Relaxed structures: Ca2AgIn8

In Ca2AgIn8, one In atom in 32 (site 2 of 3) was replaced by Si, Zn or Ge. All runs used one cell of 44 atoms, in which the atoms and the lattice relaxed.

Ca2AgIn8 (P4/mmm), relaxed in HSEsol:
{"group": "P4/mmm", "cell": {"a": 4.756, "c": 11.94}, "sites": [["Ag", "1a", 0, 0, 0], ["Ca", "2g", 0, 0, 0.313], ["In", "2e", 0, 0.5, 0.5], ["In", "2h", 0.5, 0.5, 0.304], ["In", "4i", 0, 0.5, 0.1304]]}

Ca2AgIn8 (P4/mmm), relaxed in HSE06:
{"group": "P4/mmm", "cell": {"a": 4.841, "c": 12.079}, "sites": [["Ag", "1a", 0, 0, 0], ["Ca", "2g", 0, 0, 0.3129], ["In", "2e", 0, 0.5, 0.5], ["In", "2h", 0.5, 0.5, 0.304], ["In", "4i", 0, 0.5, 0.1304]]}

Si substituting for In (site 2 of 3) in Ca2AgIn8 (P4/mmm), 1 in 32, relaxed in r2SCAN:
{"group": "I4mm", "cell": {"a": 9.556, "c": 24.217}, "sites": [["Ag", "8c", 0.2499, 0.2499, 0.2503], ["Ca", "8c", 0.243, 0.243, 0.4068], ["Ca", "8c", 0.2496, 0.2496, 0.5938], ["In", "2a", 0, 0, 0.0991], ["In", "2a", 0, 0, 0.6027], ["In", "2a", 0, 0, 0.9039], ["In", "4b", 0, 0.5, 0.0942], ["In", "4b", 0, 0.5, 0.4015], ["In", "8d", 0, 0.2432, 0.3147], ["In", "8d", 0, 0.2453, 0.5008], ["In", "8d", 0, 0.2472, 0.8162], ["In", "8d", 0, 0.2479, 0.9993], ["In", "8d", 0, 0.2542, 0.1845], ["In", "8d", 0, 0.2553, 0.6857], ["Si", "2a", 0, 0, 0.3943]]}

Si substituting for In (site 2 of 3) in Ca2AgIn8 (P4/mmm), 1 in 32, relaxed in PBEsol:
{"group": "I4mm", "cell": {"a": 9.461, "c": 23.961}, "sites": [["Ag", "8c", 0.2498, 0.2498, 0.2503], ["Ca", "8c", 0.2439, 0.2439, 0.4065], ["Ca", "8c", 0.2495, 0.2495, 0.5938], ["In", "2a", 0, 0, 0.0973], ["In", "2a", 0, 0, 0.6007], ["In", "2a", 0, 0, 0.9047], ["In", "4b", 0, 0.5, 0.0935], ["In", "4b", 0, 0.5, 0.4031], ["In", "8d", 0, 0.243, 0.3155], ["In", "8d", 0, 0.2437, 0.5001], ["In", "8d", 0, 0.2485, 0.8163], ["In", "8d", 0, 0.2487, 0.9993], ["In", "8d", 0, 0.2529, 0.1843], ["In", "8d", 0, 0.2549, 0.6852], ["Si", "2a", 0, 0, 0.3988]]}

Si substituting for In (site 2 of 3) in Ca2AgIn8 (P4/mmm), 1 in 32, relaxed in HSE06:
{"group": "I4mm", "cell": {"a": 9.612, "c": 24.298}, "sites": [["Ag", "8c", 0.2498, 0.2498, 0.2503], ["Ca", "8c", 0.243, 0.243, 0.4067], ["Ca", "8c", 0.2495, 0.2495, 0.5939], ["In", "2a", 0, 0, 0.0996], ["In", "2a", 0, 0, 0.6035], ["In", "2a", 0, 0, 0.9036], ["In", "4b", 0, 0.5, 0.0936], ["In", "4b", 0, 0.5, 0.4016], ["In", "8d", 0, 0.2423, 0.3149], ["In", "8d", 0, 0.2447, 0.5007], ["In", "8d", 0, 0.2473, 0.9992], ["In", "8d", 0, 0.2478, 0.8162], ["In", "8d", 0, 0.255, 0.1845], ["In", "8d", 0, 0.2564, 0.6857], ["Si", "2a", 0, 0, 0.3948]]}

Zn substituting for In (site 2 of 3) in Ca2AgIn8 (P4/mmm), 1 in 32, relaxed in r2SCAN:
{"group": "I4mm", "cell": {"a": 9.593, "c": 23.975}, "sites": [["Ag", "8c", 0.2495, 0.2495, 0.2508], ["Ca", "8c", 0.2494, 0.2494, 0.5929], ["Ca", "8c", 0.2498, 0.2498, 0.9066], ["In", "2a", 0, 0, 0.099], ["In", "2a", 0, 0, 0.6015], ["In", "2a", 0, 0, 0.9011], ["In", "4b", 0, 0.5, 0.0953], ["In", "4b", 0, 0.5, 0.4021], ["In", "8d", 0, 0.2391, 0.4978], ["In", "8d", 0, 0.2396, 0.3175], ["In", "8d", 0, 0.2491, 0], ["In", "8d", 0, 0.2518, 0.1852], ["In", "8d", 0, 0.2524, 0.8153], ["In", "8d", 0, 0.2546, 0.685], ["Zn", "2a", 0, 0, 0.3993]]}

Zn substituting for In (site 2 of 3) in Ca2AgIn8 (P4/mmm), 1 in 32, relaxed in PBEsol:
{"group": "I4mm", "cell": {"a": 9.501, "c": 23.724}, "sites": [["Ag", "8c", 0.2495, 0.2495, 0.2508], ["Ca", "8c", 0.2494, 0.2494, 0.5931], ["Ca", "8c", 0.2497, 0.2497, 0.9064], ["In", "2a", 0, 0, 0.0974], ["In", "2a", 0, 0, 0.5998], ["In", "2a", 0, 0, 0.9024], ["In", "4b", 0, 0.5, 0.0942], ["In", "4b", 0, 0.5, 0.4035], ["In", "8d", 0, 0.2396, 0.3179], ["In", "8d", 0, 0.24, 0.4977], ["In", "8d", 0, 0.2495, 0.9999], ["In", "8d", 0, 0.2514, 0.1849], ["In", "8d", 0, 0.2528, 0.8157], ["In", "8d", 0, 0.2542, 0.6846], ["Zn", "2a", 0, 0, 0.4015]]}

Zn substituting for In (site 2 of 3) in Ca2AgIn8 (P4/mmm), 1 in 32, relaxed in HSE06:
{"group": "I4mm", "cell": {"a": 9.658, "c": 24.049}, "sites": [["Ag", "8c", 0.2496, 0.2496, 0.2507], ["Ca", "8c", 0.2495, 0.2495, 0.593], ["Ca", "8c", 0.2496, 0.2496, 0.9065], ["In", "2a", 0, 0, 0.0992], ["In", "2a", 0, 0, 0.6014], ["In", "2a", 0, 0, 0.9008], ["In", "4b", 0, 0.5, 0.0952], ["In", "4b", 0, 0.5, 0.4022], ["In", "8d", 0, 0.24, 0.3174], ["In", "8d", 0, 0.24, 0.498], ["In", "8d", 0, 0.2489, 0], ["In", "8d", 0, 0.2521, 0.1851], ["In", "8d", 0, 0.2528, 0.8153], ["In", "8d", 0, 0.2547, 0.6849], ["Zn", "2a", 0, 0, 0.4003]]}

Ge substituting for In (site 2 of 3) in Ca2AgIn8 (P4/mmm), 1 in 32, relaxed in r2SCAN:
{"group": "I4mm", "cell": {"a": 9.561, "c": 24.24}, "sites": [["Ag", "8c", 0.25, 0.25, 0.2501], ["Ca", "8c", 0.2439, 0.2439, 0.4068], ["Ca", "8c", 0.2498, 0.2498, 0.5938], ["Ge", "2a", 0, 0, 0.3975], ["In", "2a", 0, 0, 0.0988], ["In", "2a", 0, 0, 0.6018], ["In", "2a", 0, 0, 0.9036], ["In", "4b", 0, 0.5, 0.0949], ["In", "4b", 0, 0.5, 0.4012], ["In", "8d", 0, 0.2448, 0.3145], ["In", "8d", 0, 0.2469, 0.501], ["In", "8d", 0, 0.2473, 0.816], ["In", "8d", 0, 0.2486, 0.9993], ["In", "8d", 0, 0.2536, 0.1845], ["In", "8d", 0, 0.2542, 0.6855]]}

Ge substituting for In (site 2 of 3) in Ca2AgIn8 (P4/mmm), 1 in 32, relaxed in PBEsol:
{"group": "I4mm", "cell": {"a": 9.465, "c": 24.004}, "sites": [["Ag", "8c", 0.25, 0.25, 0.7501], ["Ca", "8c", 0.2448, 0.2448, 0.4065], ["Ca", "8c", 0.2498, 0.2498, 0.594], ["Ge", "2a", 0, 0, 0.4007], ["In", "2a", 0, 0, 0.097], ["In", "2a", 0, 0, 0.5998], ["In", "2a", 0, 0, 0.9045], ["In", "4b", 0, 0.5, 0.0942], ["In", "4b", 0, 0.5, 0.4029], ["In", "8d", 0, 0.2449, 0.3151], ["In", "8d", 0, 0.2459, 0.5005], ["In", "8d", 0, 0.2485, 0.816], ["In", "8d", 0, 0.2493, 0.9993], ["In", "8d", 0, 0.2523, 0.1843], ["In", "8d", 0, 0.2536, 0.6851]]}

Ge substituting for In (site 2 of 3) in Ca2AgIn8 (P4/mmm), 1 in 32, relaxed in HSEsol:
{"group": "I4mm", "cell": {"a": 9.468, "c": 23.974}, "sites": [["Ag", "8c", 0.2499, 0.2499, 0.2501], ["Ca", "8c", 0.2445, 0.2445, 0.4066], ["Ca", "8c", 0.2497, 0.2497, 0.5939], ["Ge", "2a", 0, 0, 0.3989], ["In", "2a", 0, 0, 0.0988], ["In", "2a", 0, 0, 0.602], ["In", "2a", 0, 0, 0.9035], ["In", "4b", 0, 0.5, 0.0947], ["In", "4b", 0, 0.5, 0.4012], ["In", "8d", 0, 0.2445, 0.3147], ["In", "8d", 0, 0.2463, 0.5007], ["In", "8d", 0, 0.2474, 0.8159], ["In", "8d", 0, 0.2487, 0.9993], ["In", "8d", 0, 0.2537, 0.1845], ["In", "8d", 0, 0.2548, 0.6855]]}

Ge substituting for In (site 2 of 3) in Ca2AgIn8 (P4/mmm), 1 in 32, relaxed in HSE06:
{"group": "I4mm", "cell": {"a": 9.621, "c": 24.309}, "sites": [["Ag", "8c", 0.2499, 0.2499, 0.2501], ["Ca", "8c", 0.2443, 0.2443, 0.4066], ["Ca", "8c", 0.2496, 0.2496, 0.5939], ["Ge", "2a", 0, 0, 0.3982], ["In", "2a", 0, 0, 0.0992], ["In", "2a", 0, 0, 0.6025], ["In", "2a", 0, 0, 0.9034], ["In", "4b", 0, 0.5, 0.0945], ["In", "4b", 0, 0.5, 0.4012], ["In", "8d", 0, 0.244, 0.3147], ["In", "8d", 0, 0.2463, 0.5008], ["In", "8d", 0, 0.2476, 0.8159], ["In", "8d", 0, 0.2485, 0.9993], ["In", "8d", 0, 0.2541, 0.1845], ["In", "8d", 0, 0.2553, 0.6855]]}
